Crystal record: Be2ZnCdSTe3 (C2)

This crystal was derived from Be2Hg2STe3 (Pmm2; itself made from HgTe by substitution) by replacing Hg by Cd, then replacing 50% of the Cd by Zn in an ordered pattern.

How was it computed?
We optimised the atoms and lattice with plane-wave HSE06 in VASP, keeping the symmetry. For comparison we relaxed it with r2SCAN (VASP) and the machine-learned potential MACE-MPA-0.

Computing times, on virtual CPUs of a shared Intel Xeon server
Method | k-points | One run
HSE06 (VASP) | 3×3×3 | not given
r2SCAN (VASP) | 4×4×4 | not given
GLLB-SC (GPAW) | 4×4×4 | 11 min on 2 CPUs
PBE0 (VASP) | 2×2×2 | not given
MACE-MPA-0 | n/a | under 1 s on 1 CPU
One run is the wall time to compute the 16-atom cell from scratch, at fixed geometry with those k-points, plus any analysis of its bands, orbitals and charges, which differs between methods. Semilocal runs correct the energies, forces and stresses of HSE06 (VASP) for a coarse k-mesh, and a single run's time leaves them out.

Spin-orbit coupling is left out of the properties listed below, though the crystal holds Te. The formation energy's elemental references include the S8 molecule. The HSE06 k-mesh is coarse, which can put its gap about 0.05 eV off.

Where are the atoms?
Monoclinic, C2 (No. 5), with a = 8.126 Å, b = 23.512 Å, c = 5.779 Å, β = 134.6°
Be 2a (0, 0.2606, 0), 2a (0, 0.7624, 0), 2b (0, 0.8786, 1/2), 2b (0, 0.3781, 1/2)
S 4c (0.259, 0.4214, 0.523)
Te 4c (0.244, 0.2043, 0.504), 4c (0.249, 0.3204, 0.003), 4c (0.276, 0.5553, 0.026)
Zn 2a (0, 0.9791, 0), 2b (0, 0.1301, 1/2)
Cd 2a (0, 0.4814, 0), 2b (0, 0.6271, 1/2)

What does the calculation predict?
Method | Band gap (eV) | Formation energy (eV/atom) | Volume per atom (Å³) | Bulk modulus (GPa)
HSE06 | 2.18 | −0.553 | 24.55 | n/a
r2SCAN | 1.82 | −0.548 | 24.65 | n/a
MACE-MPA-0 | n/a | −0.458 | 25.28 | 54

In HSE06 the gap is direct in this ordered cell; the valence edge is mainly Te p. PBE0 typically makes a semiconductor's gap 0.5 eV too wide. The hybrid PBE0 in the program VASP disagrees on the band gap, giving 2.80 eV.

What is known of its stability?
At 0 K, MACE-MPA-0 finds no imaginary vibration in a supercell of 64 atoms. Its HSE06 energy of mixing from Be2Cd2STe3 and Be2Zn2STe3 in the Pmm2 structure is +5 meV/atom.